Relaxed structures: Cd6SnO8

In Cd6SnO8, every Cd atom was replaced by Mg, Ca or Zn. Each began in the structure of Cd6SnO8, and the atoms and the lattice relaxed within its symmetry.

Cd6SnO8 (Fm-3m), relaxed in PBEsol (our DFT code):
{"group": "Fm-3m", "cell": {"a": 9.344}, "sites": [["Cd", "24d", 0, 0.25, 0.25], ["O", "8c", 0.25, 0.25, 0.25], ["O", "24e", 0, 0, 0.2236], ["Sn", "4a", 0, 0, 0]]}

Cd6SnO8 (Fm-3m), relaxed in MS1 (VASP):
{"group": "Fm-3m", "cell": {"a": 9.452}, "sites": [["Cd", "24d", 0, 0.25, 0.25], ["O", "8c", 0.25, 0.25, 0.25], ["O", "24e", 0, 0, 0.2217], ["Sn", "4a", 0, 0, 0]]}

Mg6SnO8 (Fm-3m), relaxed in MS1 (VASP):
{"group": "Fm-3m", "cell": {"a": 8.556}, "sites": [["Mg", "24d", 0, 0.25, 0.25], ["O", "8c", 0.25, 0.25, 0.25], ["O", "24e", 0, 0, 0.2397], ["Sn", "4a", 0, 0, 0]]}

Ca6SnO8 (Fm-3m), relaxed in r2SCAN (our DFT code):
{"group": "Fm-3m", "cell": {"a": 9.522}, "sites": [["Ca", "24d", 0, 0.25, 0.25], ["O", "8c", 0.25, 0.25, 0.25], ["O", "24e", 0, 0, 0.2208], ["Sn", "4a", 0, 0, 0]]}

Ca6SnO8 (Fm-3m), relaxed in MS1 (VASP):
{"group": "Fm-3m", "cell": {"a": 9.609}, "sites": [["Ca", "24d", 0, 0.25, 0.25], ["O", "8c", 0.25, 0.25, 0.25], ["O", "24e", 0, 0, 0.2204], ["Sn", "4a", 0, 0, 0]]}

Zn6SnO8 (Fm-3m), relaxed in r2SCAN (our DFT code):
{"group": "Fm-3m", "cell": {"a": 8.612}, "sites": [["O", "8c", 0.25, 0.25, 0.25], ["O", "24e", 0, 0, 0.2379], ["Sn", "4a", 0, 0, 0], ["Zn", "24d", 0, 0.25, 0.25]]}

Zn6SnO8 (Fm-3m), relaxed in MS1 (VASP):
{"group": "Fm-3m", "cell": {"a": 8.681}, "sites": [["O", "8c", 0.25, 0.25, 0.25], ["O", "24e", 0, 0, 0.2374], ["Sn", "4a", 0, 0, 0], ["Zn", "24d", 0, 0.25, 0.25]]}

Ca6SnO8 (Fm-3m), held on the lattice of Cd6SnO8, relaxed in r2SCAN (our DFT code):
{"group": "Fm-3m", "cell": {"a": 9.37}, "sites": [["Ca", "24d", 0, 0.25, 0.25], ["O", "8c", 0.25, 0.25, 0.25], ["O", "24e", 0, 0, 0.2229], ["Sn", "4a", 0, 0, 0]]}

Ca6SnO8 (Fm-3m), held on the lattice of Cd6SnO8, relaxed in PBEsol (our DFT code):
{"group": "Fm-3m", "cell": {"a": 9.344}, "sites": [["Ca", "24d", 0, 0.25, 0.25], ["O", "8c", 0.25, 0.25, 0.25], ["O", "24e", 0, 0, 0.2243], ["Sn", "4a", 0, 0, 0]]}

Ca6SnO8 (Fm-3m), held on the lattice of Cd6SnO8, relaxed in MS1 (VASP):
{"group": "Fm-3m", "cell": {"a": 9.452}, "sites": [["Ca", "24d", 0, 0.25, 0.25], ["O", "8c", 0.25, 0.25, 0.25], ["O", "24e", 0, 0, 0.2226], ["Sn", "4a", 0, 0, 0]]}
